Relaxed structures: ZrNb2Fe9

One point defect at a time was put into ZrNb2Fe9: Nb vacancy; Fe-on-Nb antisite; N interstitial. The perfect cell has 36 atoms. Its lattice was held, and the atoms relaxed.

ZrNb2Fe9 (R-3m), spin-polarized, relaxed in PBEsol:
{"group": "R-3m", "cell": {"a": 4.724, "c": 23.016}, "sites": [["Fe", "3b", 0, 0, 0.5], ["Fe", "6c", 0, 0, 0.3347], ["Fe", "18h", 0.0061, 0.5031, 0.9153], ["Nb", "6c", 0, 0, 0.1403], ["Zr", "3a", 0, 0, 0]]}

A neutral Nb vacancy in ZrNb2Fe9 (R-3m), 36-atom cell, spin-polarized, relaxed in PBEsol:
35
Lattice="0 -2.7274 7.6721 7.0859 -4.091 0 7.0859 4.091 0" pbc="T T T"
Fe 2.362 -1.365 0.032
Fe 7.086 -1.364 0.012
Fe 11.81 -1.364 0.012
Zr 9.448 0.004 0.069
Fe 5.89 -2.057 1.947
Fe 2.362 0.023 1.947
Fe 5.92 2.034 1.947
Fe 3.562 -2.059 1.976
Fe 8.289 -2.05 1.976
Fe 10.607 -2.05 1.976
Fe 7.086 0.02 1.973
Fe 11.81 0.02 1.973
Fe 8.248 2.032 1.976
Nb 7.086 -4.091 3.265
Nb 4.724 0 3.265
Fe 7.068 -1.374 3.84
Fe 11.828 -1.374 3.84
Fe 2.362 -1.344 3.839
Nb 4.588 -2.805 4.365
Nb 9.448 -2.58 4.376
Nb 7.222 1.286 4.365
Fe 5.948 -4.788 5.7
Fe 8.267 -4.726 5.71
Fe 2.362 -2.751 5.729
Fe 7.057 -2.75 5.711
Fe 11.839 -2.75 5.711
Fe 5.862 -0.697 5.7
Fe 8.286 -0.677 5.734
Fe 10.61 -0.677 5.734
Fe 3.543 -0.635 5.71
Fe 9.448 -5.446 7.66
Zr 4.72 -2.729 7.659
Fe 7.08 -1.367 7.66
Fe 11.815 -1.367 7.66
Zr 7.09 1.362 7.659

A neutral Fe-on-Nb antisite in ZrNb2Fe9 (R-3m), 36-atom cell, spin-polarized, relaxed in PBEsol:
36
Lattice="0 -2.7274 7.6721 7.0859 -4.091 0 7.0859 4.091 0" pbc="T T T"
Zr 7.082 -4.088 0.003
Fe 2.362 -1.366 0.008
Fe 7.086 -1.362 0.007
Fe 11.81 -1.362 0.007
Zr 4.728 0.003 0.003
Zr 9.448 -0.005 0.073
Fe 5.889 -2.054 1.949
Fe 5.92 2.037 1.949
Fe 3.552 -2.075 1.974
Fe 8.296 -2.039 1.971
Fe 10.6 -2.039 1.971
Fe 2.362 0.018 1.956
Fe 7.105 0.022 1.969
Fe 11.791 0.022 1.969
Fe 8.258 2.016 1.974
Nb 7.086 -4.09 3.249
Nb 4.724 0.001 3.249
Fe 9.448 -0.004 3.307
Fe 2.362 -1.362 3.839
Fe 7.085 -1.364 3.837
Fe 11.811 -1.364 3.837
Nb 4.655 -2.766 4.389
Nb 9.448 -2.651 4.398
Nb 7.155 1.325 4.389
Fe 5.935 -4.775 5.702
Fe 8.257 -4.745 5.71
Fe 7.072 -2.75 5.707
Fe 11.824 -2.75 5.707
Fe 2.362 -2.75 5.709
Fe 3.553 -0.654 5.71
Fe 5.875 -0.684 5.702
Fe 8.286 -0.674 5.713
Fe 10.609 -0.674 5.713
Fe 2.362 -1.374 7.649
Fe 7.101 -1.359 7.648
Fe 11.794 -1.359 7.648

A neutral N interstitial in ZrNb2Fe9 (R-3m), 36-atom cell, spin-polarized, relaxed in PBEsol:
37
Lattice="0 -2.7274 7.6721 7.0859 -4.091 0 7.0859 4.091 0" pbc="T T T"
Fe 2.468 -1.414 0.008
N 6.038 -3.493 1.256
Fe 10.61 -2.073 1.937
Fe 3.523 -2.037 1.928
Fe 8.335 -2.018 1.912
Fe 2.362 0.019 1.895
Fe 7.101 0.024 1.924
Fe 5.918 1.977 1.918
Fe 8.256 2.035 1.888
Fe 5.861 -1.893 2.006
Fe 11.656 -0.036 2.022
Nb 7.087 -4.075 3.062
Nb 4.688 0.009 3.23
Nb 9.416 0.015 3.237
Fe 2.376 -1.372 3.796
Fe 7.118 -1.352 3.829
Fe 11.819 -1.404 3.834
Nb 7.101 1.39 4.34
Nb 4.761 -2.757 4.423
Nb 9.449 -2.752 4.403
Fe 5.977 -4.786 5.677
Fe 8.284 -4.78 5.674
Fe 2.444 -2.776 5.678
Fe 7.114 -2.788 5.674
Fe 11.847 -2.783 5.712
Fe 3.605 -0.69 5.688
Fe 5.926 -0.689 5.683
Fe 8.351 -0.715 5.699
Fe 10.667 -0.709 5.714
Zr 7.269 1.258 7.421
Fe 2.422 -1.353 7.604
Fe 7.11 -1.427 7.603
Fe 11.944 -1.436 7.637
Fe 7.166 -4.083 7.651
Zr 4.759 -2.784 7.661
Zr 9.513 -2.726 7.661
Fe 4.751 -0.076 7.663
